Relaxed structures: TiGeSi2O8

Hydrostatic pressure was applied to TiGeSi2O8. The atoms and the lattice relaxed at each pressure.

TiGeSi2O8 (P3m1), unstable to distortion according to a learned potential, relaxed in rSCAN (VASP):
{"group": "P3m1", "cell": {"a": 5.41, "c": 9.191}, "sites": [["Ge", "1a", 0, 0, 0.9165], ["O", "1a", 0, 0, 0.7311], ["O", "1c", "2/3", "1/3", 0.2758], ["O", "3d", 0.3308, 0.1654, 0.9928], ["O", "3d", 0.3334, 0.1667, 0.5046], ["Si", "1a", 0, 0, 0.556], ["Si", "1c", "2/3", "1/3", 0.451], ["Ti", "1c", "2/3", "1/3", 0.0775]]}

TiGeSi2O8 (P3m1), unstable to distortion according to a learned potential, relaxed in LDA (SIESTA):
{"group": "P3m1", "cell": {"a": 5.406, "c": 9.178}, "sites": [["Ge", "1a", 0, 0, 0.9174], ["O", "1a", 0, 0, 0.731], ["O", "1c", "2/3", "1/3", 0.2745], ["O", "3d", 0.3319, 0.166, 0.9942], ["O", "3d", 0.3334, 0.1667, 0.5038], ["Si", "1a", 0, 0, 0.5556], ["Si", "1c", "2/3", "1/3", 0.4496], ["Ti", "1c", "2/3", "1/3", 0.0777]]}

TiGeSi2O8 (P3m1), at 5 GPa, relaxed in r2SCAN (VASP):
{"group": "P3m1", "cell": {"a": 5.34, "c": 9.133}, "sites": [["Ge", "1a", 0, 0, 0.9152], ["O", "1a", 0, 0, 0.7305], ["O", "1c", "2/3", "1/3", 0.2765], ["O", "3d", 0.3314, 0.1657, 0.9925], ["O", "3d", 0.3335, 0.1667, 0.5047], ["Si", "1a", 0, 0, 0.5559], ["Si", "1c", "2/3", "1/3", 0.4512], ["Ti", "1c", "2/3", "1/3", 0.0792]]}

TiGeSi2O8 (P3m1), at 5 GPa, relaxed in PBEsol (Quantum ESPRESSO):
{"group": "P3m1", "cell": {"a": 5.352, "c": 9.142}, "sites": [["Ge", "1a", 0, 0, 0.9159], ["O", "1a", 0, 0, 0.7309], ["O", "1c", "2/3", "1/3", 0.2754], ["O", "3d", 0.332, 0.166, 0.9931], ["O", "3d", 0.3335, 0.1668, 0.5044], ["Si", "1a", 0, 0, 0.5559], ["Si", "1c", "2/3", "1/3", 0.4505], ["Ti", "1c", "2/3", "1/3", 0.0788]]}

TiGeSi2O8 (P3m1), at 5 GPa, relaxed in rSCAN (VASP):
{"group": "P3m1", "cell": {"a": 5.334, "c": 9.114}, "sites": [["Ge", "1a", 0, 0, 0.9156], ["O", "1a", 0, 0, 0.7307], ["O", "1c", "2/3", "1/3", 0.2764], ["O", "3d", 0.3315, 0.1657, 0.9924], ["O", "3d", 0.3334, 0.1667, 0.5046], ["Si", "1a", 0, 0, 0.5559], ["Si", "1c", "2/3", "1/3", 0.4512], ["Ti", "1c", "2/3", "1/3", 0.0791]]}

TiGeSi2O8 (P3m1), at 5 GPa, relaxed in LDA (SIESTA):
{"group": "P3m1", "cell": {"a": 5.326, "c": 9.107}, "sites": [["Ge", "1a", 0, 0, 0.916], ["O", "1a", 0, 0, 0.7305], ["O", "1c", "2/3", "1/3", 0.2753], ["O", "3d", 0.3325, 0.1662, 0.9938], ["O", "3d", 0.3335, 0.1668, 0.504], ["Si", "1a", 0, 0, 0.5557], ["Si", "1c", "2/3", "1/3", 0.4498], ["Ti", "1c", "2/3", "1/3", 0.0793]]}

TiGeSi2O8 (P3m1), at 10 GPa, relaxed in r2SCAN (VASP):
{"group": "P3m1", "cell": {"a": 5.272, "c": 9.073}, "sites": [["Ge", "1a", 0, 0, 0.9142], ["O", "1a", 0, 0, 0.7302], ["O", "1c", "2/3", "1/3", 0.277], ["O", "3d", 0.3321, 0.1661, 0.992], ["O", "3d", 0.3336, 0.1668, 0.5048], ["Si", "1a", 0, 0, 0.5561], ["Si", "1c", "2/3", "1/3", 0.4513], ["Ti", "1c", "2/3", "1/3", 0.0806]]}

TiGeSi2O8 (P3m1), at 10 GPa, relaxed in PBEsol (Quantum ESPRESSO):
{"group": "P3m1", "cell": {"a": 5.281, "c": 9.082}, "sites": [["Ge", "1a", 0, 0, 0.9147], ["O", "1a", 0, 0, 0.7305], ["O", "1c", "2/3", "1/3", 0.276], ["O", "3d", 0.3326, 0.1663, 0.9927], ["O", "3d", 0.3336, 0.1668, 0.5046], ["Si", "1a", 0, 0, 0.556], ["Si", "1c", "2/3", "1/3", 0.4506], ["Ti", "1c", "2/3", "1/3", 0.0803]]}

TiGeSi2O8 (P3m1), at 10 GPa, relaxed in rSCAN (VASP):
{"group": "P3m1", "cell": {"a": 5.264, "c": 9.059}, "sites": [["Ge", "1a", 0, 0, 0.9141], ["O", "1a", 0, 0, 0.7301], ["O", "1c", "2/3", "1/3", 0.277], ["O", "3d", 0.332, 0.166, 0.9921], ["O", "3d", 0.3336, 0.1668, 0.5048], ["Si", "1a", 0, 0, 0.556], ["Si", "1c", "2/3", "1/3", 0.4513], ["Ti", "1c", "2/3", "1/3", 0.0806]]}

TiGeSi2O8 (P3m1), at 10 GPa, relaxed in LDA (SIESTA):
{"group": "P3m1", "cell": {"a": 5.254, "c": 9.054}, "sites": [["Ge", "1a", 0, 0, 0.9146], ["O", "1a", 0, 0, 0.73], ["O", "1c", "2/3", "1/3", 0.276], ["O", "3d", 0.3331, 0.1665, 0.9933], ["O", "3d", 0.3337, 0.1668, 0.5043], ["Si", "1a", 0, 0, 0.5558], ["Si", "1c", "2/3", "1/3", 0.4499], ["Ti", "1c", "2/3", "1/3", 0.0809]]}

TiGeSi2O8 (P3m1), at 15 GPa, relaxed in r2SCAN (VASP):
{"group": "P3m1", "cell": {"a": 5.208, "c": 9.029}, "sites": [["Ge", "1a", 0, 0, 0.9131], ["O", "1a", 0, 0, 0.7299], ["O", "1c", "2/3", "1/3", 0.2775], ["O", "3d", 0.3328, 0.1664, 0.9916], ["O", "3d", 0.3337, 0.1668, 0.505], ["Si", "1a", 0, 0, 0.5564], ["Si", "1c", "2/3", "1/3", 0.4512], ["Ti", "1c", "2/3", "1/3", 0.082]]}

TiGeSi2O8 (P3m1), at 15 GPa, relaxed in PBEsol (Quantum ESPRESSO):
{"group": "P3m1", "cell": {"a": 5.215, "c": 9.037}, "sites": [["Ge", "1a", 0, 0, 0.9136], ["O", "1a", 0, 0, 0.7302], ["O", "1c", "2/3", "1/3", 0.2765], ["O", "3d", 0.3333, 0.1667, 0.9922], ["O", "3d", 0.3337, 0.1669, 0.5048], ["Si", "1a", 0, 0, 0.5564], ["Si", "1c", "2/3", "1/3", 0.4504], ["Ti", "1c", "2/3", "1/3", 0.0817]]}

TiGeSi2O8 (P3m1), at 15 GPa, relaxed in rSCAN (VASP):
{"group": "P3m1", "cell": {"a": 5.2, "c": 9.016}, "sites": [["Ge", "1a", 0, 0, 0.9129], ["O", "1a", 0, 0, 0.7298], ["O", "1c", "2/3", "1/3", 0.2776], ["O", "3d", 0.3326, 0.1663, 0.9917], ["O", "3d", 0.3337, 0.1668, 0.5051], ["Si", "1a", 0, 0, 0.5563], ["Si", "1c", "2/3", "1/3", 0.4512], ["Ti", "1c", "2/3", "1/3", 0.0819]]}

TiGeSi2O8 (P3m1), at 15 GPa, relaxed in LDA (SIESTA):
{"group": "P3m1", "cell": {"a": 5.189, "c": 9.014}, "sites": [["Ge", "1a", 0, 0, 0.9133], ["O", "1a", 0, 0, 0.7296], ["O", "1c", "2/3", "1/3", 0.2765], ["O", "3d", 0.3337, 0.1669, 0.9928], ["O", "3d", 0.3338, 0.1669, 0.5046], ["Si", "1a", 0, 0, 0.5562], ["Si", "1c", "2/3", "1/3", 0.4497], ["Ti", "1c", "2/3", "1/3", 0.0824]]}

TiGeSi2O8 (P3m1), at 20 GPa, relaxed in r2SCAN (VASP):
{"group": "P3m1", "cell": {"a": 5.149, "c": 8.993}, "sites": [["Ge", "1a", 0, 0, 0.9121], ["O", "1a", 0, 0, 0.7296], ["O", "1c", "2/3", "1/3", 0.2779], ["O", "3d", 0.3334, 0.1667, 0.9912], ["O", "3d", 0.3338, 0.1669, 0.5052], ["Si", "1a", 0, 0, 0.5568], ["Si", "1c", "2/3", "1/3", 0.451], ["Ti", "1c", "2/3", "1/3", 0.0833]]}

TiGeSi2O8 (P3m1), at 20 GPa, relaxed in PBEsol (Quantum ESPRESSO):
{"group": "P3m1", "cell": {"a": 5.154, "c": 9.005}, "sites": [["Ge", "1a", 0, 0, 0.9125], ["O", "1a", 0, 0, 0.73], ["O", "1c", "2/3", "1/3", 0.2769], ["O", "3d", 0.3339, 0.1669, 0.5051], ["O", "3d", 0.3341, 0.167, 0.9918], ["Si", "1a", 0, 0, 0.5569], ["Si", "1c", "2/3", "1/3", 0.4501], ["Ti", "1c", "2/3", "1/3", 0.0831]]}

TiGeSi2O8 (P3m1), at 20 GPa, relaxed in rSCAN (VASP):
{"group": "P3m1", "cell": {"a": 5.142, "c": 8.98}, "sites": [["Ge", "1a", 0, 0, 0.912], ["O", "1a", 0, 0, 0.7296], ["O", "1c", "2/3", "1/3", 0.278], ["O", "3d", 0.3334, 0.1667, 0.9912], ["O", "3d", 0.3338, 0.1669, 0.5052], ["Si", "1a", 0, 0, 0.5568], ["Si", "1c", "2/3", "1/3", 0.451], ["Ti", "1c", "2/3", "1/3", 0.0833]]}

TiGeSi2O8 (P3m1), at 20 GPa, relaxed in LDA (SIESTA):
{"group": "P3m1", "cell": {"a": 5.127, "c": 8.987}, "sites": [["Ge", "1a", 0, 0, 0.9121], ["O", "1a", 0, 0, 0.7293], ["O", "1c", "2/3", "1/3", 0.277], ["O", "3d", 0.334, 0.167, 0.5049], ["O", "3d", 0.3345, 0.1672, 0.9923], ["Si", "1a", 0, 0, 0.5567], ["Si", "1c", "2/3", "1/3", 0.4494], ["Ti", "1c", "2/3", "1/3", 0.0838]]}
